Hexagonal Mo3Rh2Ni from first principles

This crystal was built from Mo3Ru2Ni (P-6m2; itself made from Ru by substitution) by replacing Ru by Rh.

How was it computed?
We optimised the atoms and lattice with plane-wave r2SCAN in our DFT code, keeping the symmetry. For comparison we relaxed it with the hybrid HSE06 (our DFT code) and PBEsol (our DFT code).

Computing times, on virtual CPUs of a shared AMD EPYC server
Method | k-points | One run
r2SCAN (our DFT code) | 15×15×3 | 64 s on 1 CPU
r2SCAN (VASP) | 15×15×3 | not given
PBEsol (our DFT code) | 15×15×3 | 36 s on 1 CPU
r2SCAN (Quantum ESPRESSO) | 15×15×3 | not given
OFR2 (VASP) | 15×15×3 | not given
HSEsol (our DFT code) | 12×12×3 | 55 s on 4 CPUs
HSE06 (our DFT code) | 12×12×3 | 39 s on 6 CPUs
RPA@r2SCAN (VASP) | n/a | not given
PBEsol+DMFT (w2dynamics) | 24×24×4 | not given
One run is the wall time to compute the 6-atom cell from scratch, at fixed geometry with those k-points, plus any analysis of its bands, orbitals and charges, which differs between methods. The RPA's time for a cell covers about twenty starts of its program, on the primitive cell and several k-meshes, which count as one run. DMFT's k-points and times are for primitive cells, which can have fewer atoms, and one run covers its bands and all the iterations of its loop.

The properties listed below are for a state with no moment on Ni. HSE06 tends to make a metal's bands too wide and its moments too large, so a GGA is often nearer to measurement. The density of states is a broadened average over interpolated bands, and can be 20% or more from the value at the Fermi level itself.

What does the calculation predict?
Property | r2SCAN | HSE06 | PBEsol
Formation energy (eV/atom) | 0.023 | 0.062 | −0.024
Volume per atom (Å³) | 14.09 | 13.87 | 13.88
Bulk modulus (GPa) | n/a | n/a | 276
Density of states at E_F (states/eV per atom) | 0.91 | 0.71 | 0.93
Shear modulus (GPa) | n/a | n/a | 93

It has no band gap in r2SCAN, and the states at the Fermi level are mainly Mo d and Rh d. It has none in HSEsol or HSE06 either. The machine-learned potential SevenNet-0 disagrees on the shear modulus, giving 19 GPa. The hybrid HSEsol in our DFT code disagrees on the shear modulus, giving 62 GPa. Dynamical mean-field theory (PBEsol+DMFT in w2dynamics; U = 3.2 eV and J = 0.53 eV on Mo d; U = 8.5 eV and J = 0.93 eV on Ni d; U = 4.5 eV and J = 0.67 eV on Rh d) describes the paramagnet at 600 K. Such results depend on U and J. The paramagnet is a Fermi liquid. It has a mass enhancement of 1.2 and no large unscreened d moment.

What is known of its stability?
At 0 K, r2SCAN finds no imaginary vibration at the zone centre, though the machine-learned potential SevenNet-0 finds it unstable, with imaginary vibration in a supercell of 24 atoms (down to 91i cm⁻¹). In r2SCAN it is unstable against its elements. The RPA's numerical error is about 5 meV per atom in a crystal with a clear gap and 15 in one without, or at times three times that, so it doesn't resolve smaller differences. Its formation energies count from magnetic elements whose own energies can be 0.1 to 0.2 eV per atom off. In RPA@r2SCAN (VASP), at the r2SCAN geometry, this crystal's formation energy from the elements is 0.010 eV/atom.

Where are the atoms?
{"space_group": "P-6m2 (No. 187)", "abc_angstrom": [2.731, 2.731, 13.089], "angles": [90, 90, 120], "sites": [["Ni", "1e", 0.6667, 0.3333, 0], ["Mo", "2h", 0.3333, 0.6667, 0.1601], ["Mo", "1d", 0.3333, 0.6667, 0.5], ["Rh", "2i", 0.6667, 0.3333, 0.3301]]}